Relaxed structures: TaO2F

A uniaxial stress strained TaO2F along [110]. Positive strain is tensile. The atoms and the rest of the lattice relaxed, so that the only stress is the imposed one.

TaO2F (P4/mmm), unstable to distortion according to a learned potential, relaxed in PBEsol (VASP):
{"group": "P4/mmm", "cell": {"a": 3.863, "c": 4.062}, "sites": [["F", "1b", 0, 0, 0.5], ["O", "2f", 0, 0.5, 0], ["Ta", "1a", 0, 0, 0]]}

TaO2F (P4/mmm), -1.5% uniaxial strain along [110], relaxed in PBEsol (VASP):
{"group": "Cmmm", "cell": {"a": 5.381, "b": 5.519, "c": 4.064}, "sites": [["F", "2d", 0, 0, 0.5], ["O", "4e", 0.25, 0.25, 0], ["Ta", "2a", 0, 0, 0]]}

TaO2F (P4/mmm), -0.75% uniaxial strain along [110], relaxed in PBEsol (VASP):
{"group": "Cmmm", "cell": {"a": 5.422, "b": 5.491, "c": 4.063}, "sites": [["F", "2d", 0, 0, 0.5], ["O", "4e", 0.25, 0.25, 0], ["Ta", "2a", 0, 0, 0]]}

TaO2F (P4/mmm), +0.75% uniaxial strain along [110], relaxed in PBEsol (VASP):
{"group": "Cmmm", "cell": {"a": 5.435, "b": 5.504, "c": 4.061}, "sites": [["F", "2d", 0, 0, 0.5], ["O", "4e", 0.25, 0.25, 0], ["Ta", "2a", 0, 0, 0]]}

TaO2F (P4/mmm), +1.5% uniaxial strain along [110], relaxed in PBEsol (VASP):
{"group": "Cmmm", "cell": {"a": 5.408, "b": 5.545, "c": 4.061}, "sites": [["F", "2d", 0, 0, 0.5], ["O", "4e", 0.25, 0.25, 0], ["Ta", "2a", 0, 0, 0]]}

TaO2F (P4/mmm), +1.5% uniaxial strain along [110], other dimensions held, relaxed in PBEsol (VASP):
{"group": "Cmmm", "cell": {"a": 5.463, "b": 5.545, "c": 4.062}, "sites": [["F", "2d", 0, 0, 0.5], ["O", "4e", 0.25, 0.25, 0], ["Ta", "2a", 0, 0, 0]]}
